Relaxed structures: Cr3Si

The amount of Ga in Cr3Si was varied, by putting it in place of one Si atom in cells of 32 and 16 atoms. In each cell the atoms and the lattice relaxed.

Ga substituting for Si in Cr3Si (Pm-3n), 12.5% Ga, relaxed in PBE (Quantum ESPRESSO):
{"group": "Im-3", "cell": {"a": 9.046}, "sites": [["Cr", "24g", 0, 0.2502, 0.3746], ["Cr", "24g", 0, 0.2528, 0.1263], ["Ga", "2a", 0, 0, 0], ["Si", "6b", 0, 0, 0.5], ["Si", "8c", 0.25, 0.25, 0.25]]}

Ga substituting for Si in Cr3Si (Pm-3n), 25% Ga, relaxed in PBE (Quantum ESPRESSO):
{"group": "Fm-3", "cell": {"a": 9.066}, "sites": [["Cr", "48h", 0, 0.2475, 0.1265], ["Ga", "4b", 0, 0, 0.5], ["Si", "4a", 0, 0, 0], ["Si", "8c", 0.25, 0.25, 0.25]]}
